Relaxed structures: BN

In BN, every N atom was replaced by P or As. Each began in the structure of BN, and the atoms and the lattice relaxed within its symmetry.

BAs (P63/mmc), relaxed in rVV10:
{"group": "P6_3/mmc", "cell": {"a": 3.397, "c": 7.553}, "sites": [["As", "2d", "1/3", "2/3", 0.75], ["B", "2b", 0, 0, 0.25]]}
